Relaxed structures: Cd2Sn3O8

Films of Cd2Sn3O8 were cut with (100) or (110) faces. Each has the bulk's composition, and bare surfaces. Indices refer to the conventional cell of the ordered crystal (C2/m). The in-plane lattice was held at the bulk's, and all atoms relaxed.

The (100) surface of Cd2Sn3O8 (C2/m), 10.6 Å film, relaxed in r2SCAN (VASP):
26
Lattice="5.3871 0 0 0 6.3279 0 0 0 22.7682" pbc="T T F"
Cd 1.232 0 7.187
O 3.314 0 7.552
O 0.272 1.789 7.652
O 3.026 3.164 7.748
O 0.272 4.539 7.652
Sn 3.956 1.549 8.748
Sn 3.956 4.779 8.748
Sn 1.252 3.164 8.794
O 4.732 0 9.844
O 2.246 1.722 9.93
O 4.82 3.164 9.859
O 2.246 4.606 9.93
Cd 1.217 0 11.059
Cd 3.046 3.164 11.709
O 2.016 1.442 12.838
O 2.016 4.886 12.838
O 4.83 0 12.91
O 4.917 3.164 12.924
Sn 3.01 0 13.974
Sn 0.307 1.615 14.02
Sn 0.307 4.713 14.02
O 1.236 0 15.02
O 3.991 1.375 15.116
O 3.991 4.953 15.116
O 0.949 3.164 15.216
Cd 3.031 3.164 15.581

The (100) surface of Cd2Sn3O8 (C2/m), 10.6 Å film, relaxed in PBE (VASP):
26
Lattice="5.4855 0 0 0 6.3924 0 0 0 22.7682" pbc="T T F"
Cd 1.4 0 7.154
O 3.501 0 7.523
O 0.402 1.801 7.579
O 0.402 4.592 7.579
O 3.217 3.196 7.69
Sn 4.168 1.572 8.722
Sn 1.41 3.196 8.722
Sn 4.168 4.82 8.722
O 4.946 0 9.828
O 5.067 3.196 9.811
O 2.417 1.748 9.911
O 2.417 4.644 9.911
Cd 1.342 0 11.023
Cd 2.998 3.196 11.745
O 1.923 1.448 12.857
O 4.88 3.196 12.94
O 1.923 4.945 12.857
O 4.758 0 12.957
Sn 2.93 0 14.046
Sn 0.172 1.624 14.047
Sn 0.172 4.768 14.047
O 1.124 0 15.078
O 3.938 1.396 15.189
O 0.839 3.196 15.245
O 3.938 4.997 15.189
Cd 2.94 3.196 15.614

The (110) surface of Cd2Sn3O8 (C2/m), 10.9 Å film, relaxed in r2SCAN (VASP):
26
Lattice="5.3871 -0.0987 0 -1.5322 6.1306 0 0 0 22.7944" pbc="T T F"
O 3.314 0.637 6.487
O 4.208 3.581 6.9
Cd 3.475 5.718 7.229
Sn 2.712 2.233 7.365
O 0.843 1.567 7.916
O 1.787 4.089 8.138
Sn -0.061 3.32 8.602
O 3.549 2.284 9.29
O -1.029 5.024 9.337
Sn 2.641 4.024 10.106
Cd 1.475 0.678 10.286
O 0.907 2.915 10.435
O 1.839 5.777 10.792
O 3.369 3.895 12.003
O 0.447 0.724 12.36
Cd -0.121 2.962 12.508
Sn 2.567 5.648 12.689
O 3.192 1.257 13.505
O 0.851 4.746 13.457
Sn 1.414 0.32 14.193
O 3.422 5.582 14.657
O 0.511 2.073 14.878
Sn 4.029 1.308 15.429
Cd 1.734 3.953 15.565
O 2.533 -0.04 15.895
O 3.427 2.904 16.308

The (110) surface of Cd2Sn3O8 (C2/m), 10.9 Å film, relaxed in PBE (VASP):
26
Lattice="5.4855 -0.0001 0 -1.4469 6.1886 0 0 0 22.7944" pbc="T T F"
O 3.508 0.76 6.385
O 4.402 3.709 6.846
Cd 3.712 5.863 7.175
Sn 2.886 2.327 7.346
O 1 1.592 7.896
O 1.914 4.174 8.1
Sn 0.055 3.36 8.569
O 3.765 2.389 9.27
O -0.967 5.078 9.307
Sn 2.793 4.118 10.093
Cd 1.459 0.681 10.275
O 1.045 2.97 10.434
O 1.95 5.882 10.782
O 3.535 4.023 12.012
O 0.401 0.747 12.36
Cd -0.013 3.035 12.519
Sn 2.692 5.787 12.701
O 3.167 1.327 13.524
O 0.967 4.827 13.487
Sn 1.391 0.356 14.226
O 3.571 5.73 14.695
O 0.447 2.124 14.898
Sn 4.046 1.389 15.448
Cd 1.774 4.041 15.619
O 2.53 0.007 15.949
O 3.424 2.956 16.409
